Relaxed structures: SiGe

Biaxial strain was applied to SiGe in the (110) plane. Positive strain is tensile. The atoms and the rest of the lattice relaxed, so that the only stress is the imposed one.

SiGe (F-43m), -1.6% biaxial strain in the (110) plane, relaxed in PBEsol (VASP):
{"group": "Imm2", "cell": {"a": 3.854, "b": 3.948, "c": 5.45}, "sites": [["Ge", "2b", 0, 0.5, 0.7517], ["Si", "2a", 0, 0, 0.9983]]}

SiGe (F-43m), -0.8% biaxial strain in the (110) plane, relaxed in PBEsol (VASP):
{"group": "Imm2", "cell": {"a": 3.885, "b": 3.932, "c": 5.494}, "sites": [["Ge", "2b", 0, 0.5, 0.2492], ["Si", "2a", 0, 0, 0.0008]]}

SiGe (F-43m), +0.8% biaxial strain in the (110) plane, relaxed in PBEsol (VASP):
{"group": "Imm2", "cell": {"a": 3.902, "b": 3.948, "c": 5.583}, "sites": [["Ge", "2b", 0, 0.5, 0.2493], ["Si", "2a", 0, 0, 0.0007]]}

SiGe (F-43m), +1.6% biaxial strain in the (110) plane, relaxed in PBEsol (VASP):
{"group": "Imm2", "cell": {"a": 3.889, "b": 3.979, "c": 5.627}, "sites": [["Ge", "2b", 0, 0.5, 0.2486], ["Si", "2a", 0, 0, 0.0014]]}

SiGe (F-43m), +1.6% biaxial strain in the (110) plane, other dimensions held, relaxed in PBEsol (VASP):
{"group": "Imm2", "cell": {"a": 3.916, "b": 3.979, "c": 5.627}, "sites": [["Ge", "2b", 0, 0.5, 0.2491], ["Si", "2a", 0, 0, 0.0009]]}
